Relaxed structures: Sr3ZrTi2O9

A uniaxial stress strained Sr3ZrTi2O9 along [0001]. Positive strain is tensile. Indices refer to the conventional cell of the ordered crystal (P-3m1). On the cubic axes of the simpler crystal in which Ti and Zr aren't told apart, [0001] is of the type <111>. The atoms and the rest of the lattice relaxed, so that the only stress is the imposed one.

Sr3ZrTi2O9 (P-3m1), -3% uniaxial strain along [0001], relaxed in LDA (VASP):
{"group": "P-3m1", "cell": {"a": 5.615, "c": 6.635}, "sites": [["O", "3f", 0, 0.5, 0.5], ["O", "6i", 0.1724, 0.3447, 0.826], ["Sr", "1b", 0, 0, 0.5], ["Sr", "2d", "1/3", "2/3", 0.1688], ["Ti", "2d", "1/3", "2/3", 0.6593], ["Zr", "1a", 0, 0, 0]]}

Sr3ZrTi2O9 (P-3m1), -1.5% uniaxial strain along [0001], relaxed in LDA (VASP):
{"group": "P-3m1", "cell": {"a": 5.591, "c": 6.738}, "sites": [["O", "3f", 0, 0.5, 0.5], ["O", "6i", 0.172, 0.3441, 0.8254], ["Sr", "1b", 0, 0, 0.5], ["Sr", "2d", "1/3", "2/3", 0.1716], ["Ti", "2d", "1/3", "2/3", 0.66], ["Zr", "1a", 0, 0, 0]]}

Sr3ZrTi2O9 (P-3m1), +1.5% uniaxial strain along [0001], relaxed in LDA (VASP):
{"group": "P-3m1", "cell": {"a": 5.544, "c": 6.943}, "sites": [["O", "3f", 0, 0.5, 0.5], ["O", "6i", 0.1712, 0.3424, 0.8238], ["Sr", "1b", 0, 0, 0.5], ["Sr", "2d", "1/3", "2/3", 0.1803], ["Ti", "2d", "1/3", "2/3", 0.6616], ["Zr", "1a", 0, 0, 0]]}

Sr3ZrTi2O9 (P-3m1), +3% uniaxial strain along [0001], relaxed in LDA (VASP):
{"group": "P-3m1", "cell": {"a": 5.521, "c": 7.046}, "sites": [["O", "3f", 0, 0.5, 0.5], ["O", "6i", 0.1707, 0.3413, 0.8227], ["Sr", "1b", 0, 0, 0.5], ["Sr", "2d", "1/3", "2/3", 0.1865], ["Ti", "2d", "1/3", "2/3", 0.6627], ["Zr", "1a", 0, 0, 0]]}

Sr3ZrTi2O9 (P-3m1), +3% uniaxial strain along [0001], other dimensions held, relaxed in LDA (VASP):
{"group": "P-3m1", "cell": {"a": 5.567, "c": 7.046}, "sites": [["O", "3f", 0, 0.5, 0.5], ["O", "6i", 0.1707, 0.3414, 0.8229], ["Sr", "1b", 0, 0, 0.5], ["Sr", "2d", "1/3", "2/3", 0.187], ["Ti", "2d", "1/3", "2/3", 0.6632], ["Zr", "1a", 0, 0, 0]]}
